Relaxed structures: Nb3Rh

In Nb3Rh, one Rh atom in 8 was replaced by Li or As. All runs used one cell of 32 atoms, in which the atoms and the lattice relaxed.

Nb3Rh (Pm-3n), relaxed in HSEsol:
{"group": "Pm-3n", "cell": {"a": 5.092}, "sites": [["Nb", "6d", 0, 0.25, 0.5], ["Rh", "2a", 0, 0, 0]]}

Li substituting for Rh in Nb3Rh (Pm-3n), 1 in 8, relaxed in r2SCAN:
{"group": "Im-3", "cell": {"a": 10.296}, "sites": [["Li", "2a", 0, 0, 0], ["Nb", "24g", 0, 0.126, 0.2503], ["Nb", "24g", 0, 0.3754, 0.251], ["Rh", "6b", 0, 0, 0.5], ["Rh", "8c", 0.25, 0.25, 0.25]]}

Li substituting for Rh in Nb3Rh (Pm-3n), 1 in 8, relaxed in PBEsol:
{"group": "Im-3", "cell": {"a": 10.215}, "sites": [["Li", "2a", 0, 0, 0], ["Nb", "24g", 0, 0.1259, 0.2503], ["Nb", "24g", 0, 0.3752, 0.2511], ["Rh", "6b", 0, 0, 0.5], ["Rh", "8c", 0.25, 0.25, 0.25]]}

Li substituting for Rh in Nb3Rh (Pm-3n), 1 in 8, relaxed in r2SCAN+SOC:
{"group": "Im-3", "cell": {"a": 10.296}, "sites": [["Li", "2a", 0, 0, 0], ["Nb", "24g", 0, 0.126, 0.2505], ["Nb", "24g", 0, 0.3753, 0.2509], ["Rh", "6b", 0, 0, 0.5], ["Rh", "8c", 0.25, 0.25, 0.25]]}

Li substituting for Rh in Nb3Rh (Pm-3n), 1 in 8, relaxed in HSEsol:
{"group": "Im-3", "cell": {"a": 10.183}, "sites": [["Li", "2a", 0, 0, 0], ["Nb", "24g", 0, 0.126, 0.2504], ["Nb", "24g", 0, 0.3754, 0.251], ["Rh", "6b", 0, 0, 0.5], ["Rh", "8c", 0.25, 0.25, 0.25]]}

Li substituting for Rh in Nb3Rh (Pm-3n), 1 in 8, relaxed in HSE06:
{"group": "Im-3", "cell": {"a": 10.25}, "sites": [["Li", "2a", 0, 0, 0], ["Nb", "24g", 0, 0.126, 0.2504], ["Nb", "24g", 0, 0.3755, 0.251], ["Rh", "6b", 0, 0, 0.5], ["Rh", "8c", 0.25, 0.25, 0.25]]}

As substituting for Rh in Nb3Rh (Pm-3n), 1 in 8, relaxed in r2SCAN:
{"group": "Im-3", "cell": {"a": 10.289}, "sites": [["As", "2a", 0, 0, 0], ["Nb", "24g", 0, 0.1275, 0.2453], ["Nb", "24g", 0, 0.3766, 0.2512], ["Rh", "6b", 0, 0, 0.5], ["Rh", "8c", 0.25, 0.25, 0.25]]}

As substituting for Rh in Nb3Rh (Pm-3n), 1 in 8, relaxed in PBEsol:
{"group": "Im-3", "cell": {"a": 10.209}, "sites": [["As", "2a", 0, 0, 0], ["Nb", "24g", 0, 0.1273, 0.2459], ["Nb", "24g", 0, 0.3763, 0.2516], ["Rh", "6b", 0, 0, 0.5], ["Rh", "8c", 0.25, 0.25, 0.25]]}

As substituting for Rh in Nb3Rh (Pm-3n), 1 in 8, relaxed in r2SCAN+SOC:
{"group": "Im-3", "cell": {"a": 10.289}, "sites": [["As", "2a", 0, 0, 0], ["Nb", "24g", 0, 0.1275, 0.2455], ["Nb", "24g", 0, 0.3765, 0.2511], ["Rh", "6b", 0, 0, 0.5], ["Rh", "8c", 0.25, 0.25, 0.25]]}

As substituting for Rh in Nb3Rh (Pm-3n), 1 in 8, relaxed in HSEsol:
{"group": "Im-3", "cell": {"a": 10.176}, "sites": [["As", "2a", 0, 0, 0], ["Nb", "24g", 0, 0.1277, 0.2438], ["Nb", "24g", 0, 0.3769, 0.2507], ["Rh", "6b", 0, 0, 0.5], ["Rh", "8c", 0.25, 0.25, 0.25]]}

As substituting for Rh in Nb3Rh (Pm-3n), 1 in 8, relaxed in HSE06:
{"group": "Im-3", "cell": {"a": 10.242}, "sites": [["As", "2a", 0, 0, 0], ["Nb", "24g", 0, 0.1278, 0.2436], ["Nb", "24g", 0, 0.377, 0.2506], ["Rh", "6b", 0, 0, 0.5], ["Rh", "8c", 0.25, 0.25, 0.25]]}
